Relaxed structures: GaAl4P2As3

Films of GaAl4P2As3 with (100) faces were cut to different thicknesses. Each has the bulk's composition, and bare surfaces. Indices refer to the conventional cell of the ordered crystal (Imm2). On the tetragonal axes of the simpler crystal in which Al and Ga aren't told apart, (100) is of the type {100}. The in-plane lattice was held at the bulk's, and all atoms relaxed.

The (100) surface of GaAl4P2As3 (Imm2), 4.0 Å film, relaxed in HSE06 (VASP):
20
Lattice="3.9514 0 0 0 27.9256 0 0 0 14.9779" pbc="T T F"
As 0 12.942 5.933
As 0 18.396 6.004
As 0 6.932 6.137
P 0 1.682 6.595
P 0 23.999 6.891
Ga 1.976 8.052 6.962
Al 1.976 13.859 6.964
Al 1.976 19.269 7.086
Al 0 10.976 7.281
Al 1.976 2.577 7.477
Al 0 16.54 7.501
Al 1.976 24.939 7.697
Al 0 5.306 7.892
Ga 0 22.015 8.016
Al 0 27.822 8.014
P 1.976 10.036 8.086
P 1.976 15.644 8.383
As 1.976 20.895 8.841
As 1.976 4.433 8.974
As 1.976 26.904 9.045

The (100) surface of GaAl4P2As3 (Imm2), 4.0 Å film, relaxed in PBEsol (VASP):
20
Lattice="3.9564 0 0 0 27.9175 0 0 0 14.9779" pbc="T T F"
As 0 13.037 5.981
As 0 18.277 5.975
As 0 6.929 6.232
P 0 1.705 6.433
P 0 24.038 6.883
Ga 1.978 8.045 7.057
Al 1.978 13.897 7.087
Al 1.978 19.172 7.058
Al 0 11.02 7.28
Al 1.978 2.529 7.409
Al 0 16.488 7.569
Al 1.978 24.978 7.697
Al 0 5.213 7.92
Ga 0 22.004 7.921
Al 0 27.855 7.891
P 1.978 10.08 8.095
P 1.978 15.664 8.545
As 1.978 20.888 8.746
As 1.978 4.318 9.003
As 1.978 26.996 8.997

The (100) surface of GaAl4P2As3 (Imm2), 4.0 Å film, relaxed in r2SCAN (VASP):
20
Lattice="3.9551 0 0 0 27.9278 0 0 0 14.9779" pbc="T T F"
As 0 12.956 5.957
As 0 18.383 6.004
As 0 6.928 6.157
P 0 1.691 6.582
P 0 24.001 6.908
Ga 1.978 8.044 6.974
Al 1.978 13.869 6.982
Al 1.978 19.263 7.071
Al 0 10.978 7.283
Al 1.978 2.579 7.462
Al 0 16.543 7.516
Al 1.978 24.942 7.695
Al 0 5.299 7.907
Ga 0 22.008 8.004
Al 0 27.833 7.996
P 1.978 10.037 8.07
P 1.978 15.655 8.396
As 1.978 20.892 8.821
As 1.978 4.419 8.974
As 1.978 26.92 9.021

The (100) surface of GaAl4P2As3 (Imm2), 5.9 Å film, relaxed in HSE06 (VASP):
30
Lattice="3.9514 0 0 0 27.9256 0 0 0 16.9559" pbc="T T F"
As 0 7.041 6.26
As 0 12.566 6.258
As 0 18.057 6.255
P 0 23.736 6.347
P 0 1.403 6.373
Al 1.976 24.875 6.849
Al 1.976 2.537 6.875
Ga 1.976 8.274 6.895
Al 1.976 13.784 6.888
Al 1.976 19.289 6.854
Al 0 0.254 8.478
As 1.976 4.391 8.478
Al 0 5.874 8.478
P 1.976 10.028 8.478
Al 0 11.405 8.478
P 1.976 15.527 8.478
Al 0 16.904 8.478
As 1.976 21.122 8.478
Ga 0 22.61 8.478
As 1.976 26.702 8.478
Al 1.976 2.537 10.081
Ga 1.976 8.274 10.061
Al 1.976 13.784 10.068
Al 1.976 19.289 10.102
Al 1.976 24.875 10.107
P 0 1.403 10.583
P 0 23.736 10.609
As 0 7.041 10.696
As 0 12.566 10.698
As 0 18.057 10.701

The (100) surface of GaAl4P2As3 (Imm2), 5.9 Å film, relaxed in PBEsol (VASP):
30
Lattice="3.9564 0 0 0 27.9175 0 0 0 16.9559" pbc="T T F"
As 0 7.051 6.245
As 0 12.548 6.24
As 0 18.033 6.239
P 0 23.706 6.339
P 0 1.397 6.359
Al 1.978 2.534 6.893
Ga 1.978 8.275 6.911
Al 1.978 13.768 6.902
Al 1.978 19.27 6.87
Al 1.978 24.852 6.864
Al 0 0.277 8.478
As 1.978 4.416 8.478
Al 0 5.911 8.478
P 1.978 10.038 8.478
Al 0 11.418 8.478
P 1.978 15.531 8.478
Al 0 16.912 8.478
As 1.978 21.128 8.478
Ga 0 22.62 8.478
As 1.978 26.705 8.478
Ga 1.978 8.275 10.044
Al 1.978 2.534 10.063
Al 1.978 13.768 10.054
Al 1.978 19.27 10.086
Al 1.978 24.852 10.092
P 0 1.397 10.597
P 0 23.706 10.617
As 0 7.051 10.71
As 0 12.548 10.716
As 0 18.033 10.717

The (100) surface of GaAl4P2As3 (Imm2), 5.9 Å film, relaxed in r2SCAN (VASP):
30
Lattice="3.9551 0 0 0 27.9278 0 0 0 16.9559" pbc="T T F"
As 0 7.048 6.262
As 0 12.57 6.259
As 0 18.062 6.256
P 0 23.737 6.35
P 0 1.405 6.378
Al 1.978 19.293 6.847
Al 1.978 24.873 6.843
Al 1.978 2.536 6.871
Ga 1.978 8.276 6.896
Al 1.978 13.785 6.882
Al 0 0.247 8.478
As 1.978 4.391 8.478
Al 0 5.875 8.478
P 1.978 10.028 8.478
Al 0 11.403 8.478
P 1.978 15.525 8.478
Al 0 16.902 8.478
As 1.978 21.122 8.478
Ga 0 22.61 8.478
As 1.978 26.697 8.478
Al 1.978 2.536 10.084
Ga 1.978 8.276 10.06
Al 1.978 13.785 10.074
Al 1.978 19.293 10.108
Al 1.978 24.873 10.113
P 0 1.405 10.578
P 0 23.737 10.606
As 0 7.048 10.694
As 0 12.57 10.697
As 0 18.062 10.699

The (100) surface of GaAl4P2As3 (Imm2), 7.9 Å film, relaxed in HSE06 (VASP):
40
Lattice="3.9514 0 0 0 27.9256 0 0 0 18.9338" pbc="T T F"
P 0 1.418 6.131
As 0 7.204 6.188
P 0 23.612 6.256
As 0 12.628 6.441
As 0 17.939 6.41
Al 1.976 2.494 6.757
Al 1.976 24.73 6.813
Ga 1.976 8.319 7.025
Al 1.976 19.138 7.086
Al 1.976 13.753 7.238
Al 0 0.16 8.119
Al 0 5.798 8.209
As 1.976 4.341 8.316
Ga 0 22.486 8.338
As 1.976 26.638 8.293
Al 0 11.327 8.524
Al 0 16.815 8.597
As 1.976 21.041 8.576
P 1.976 9.98 8.66
P 1.976 15.473 8.811
P 0 1.51 10.122
Al 1.976 2.852 10.337
P 0 23.943 10.274
As 0 7.078 10.358
Al 1.976 25.29 10.409
Ga 1.976 8.523 10.595
As 0 12.675 10.641
As 0 18.304 10.618
Al 1.976 19.761 10.725
Al 1.976 14.123 10.814
Al 0 27.716 11.695
Al 0 5.175 11.847
Ga 0 22.282 11.909
Al 0 10.767 12.121
Al 0 16.457 12.177
As 1.976 3.976 12.524
As 1.976 26.591 12.493
P 1.976 9.65 12.678
As 1.976 21.166 12.745
P 1.976 15.381 12.803

The (100) surface of GaAl4P2As3 (Imm2), 7.9 Å film, relaxed in PBEsol (VASP):
40
Lattice="3.9564 0 0 0 27.9175 0 0 0 18.9338" pbc="T T F"
P 0 1.426 6.069
As 0 7.254 6.178
P 0 23.555 6.231
As 0 17.889 6.432
As 0 12.625 6.471
Al 1.978 2.491 6.739
Al 1.978 24.678 6.807
Ga 1.978 8.341 7.06
Al 1.978 19.094 7.131
Al 1.978 13.744 7.309
Al 0 0.167 8.059
Al 0 5.828 8.188
As 1.978 26.632 8.24
As 1.978 4.364 8.28
Ga 0 22.474 8.328
Al 0 11.338 8.568
Al 0 16.814 8.647
As 1.978 21.036 8.581
P 1.978 9.989 8.701
P 1.978 15.476 8.877
P 0 1.517 10.056
P 0 23.948 10.233
Al 1.978 2.856 10.287
As 0 7.078 10.353
Al 1.978 25.297 10.366
Ga 1.978 8.515 10.606
As 0 12.673 10.694
As 0 18.323 10.653
Al 1.978 19.787 10.746
Al 1.978 14.126 10.875
Al 0 27.702 11.625
Al 0 5.136 11.803
Ga 0 22.3 11.873
Al 0 10.719 12.127
Al 0 16.45 12.195
As 1.978 3.93 12.502
As 1.978 26.584 12.462
P 1.978 9.596 12.703
As 1.978 21.213 12.756
P 1.978 15.385 12.865

The (100) surface of GaAl4P2As3 (Imm2), 7.9 Å film, relaxed in r2SCAN (VASP):
40
Lattice="3.9551 0 0 0 27.9278 0 0 0 18.9338" pbc="T T F"
P 0 1.429 6.117
As 0 7.226 6.199
P 0 23.595 6.255
As 0 17.929 6.434
As 0 12.632 6.467
Al 1.978 2.503 6.728
Al 1.978 24.714 6.79
Ga 1.978 8.332 7.036
Al 1.978 19.135 7.083
Al 1.978 13.761 7.246
Al 0 0.156 8.095
Al 0 5.803 8.206
As 1.978 4.346 8.291
Ga 0 22.482 8.338
As 1.978 26.635 8.256
Al 0 11.331 8.55
Al 0 16.812 8.625
As 1.978 21.038 8.57
P 1.978 9.985 8.673
P 1.978 15.47 8.832
P 0 1.506 10.102
Al 1.978 2.848 10.309
P 0 23.949 10.26
As 0 7.074 10.363
Al 1.978 25.295 10.383
Ga 1.978 8.518 10.596
As 0 18.31 10.643
As 0 12.671 10.677
Al 1.978 19.767 10.727
Al 1.978 14.12 10.838
Al 0 27.725 11.687
Al 0 5.171 11.851
Ga 0 22.296 11.897
Al 0 10.75 12.143
Al 0 16.467 12.206
As 1.978 3.965 12.499
As 1.978 26.596 12.467
P 1.978 9.631 12.679
As 1.978 21.19 12.735
P 1.978 15.393 12.816
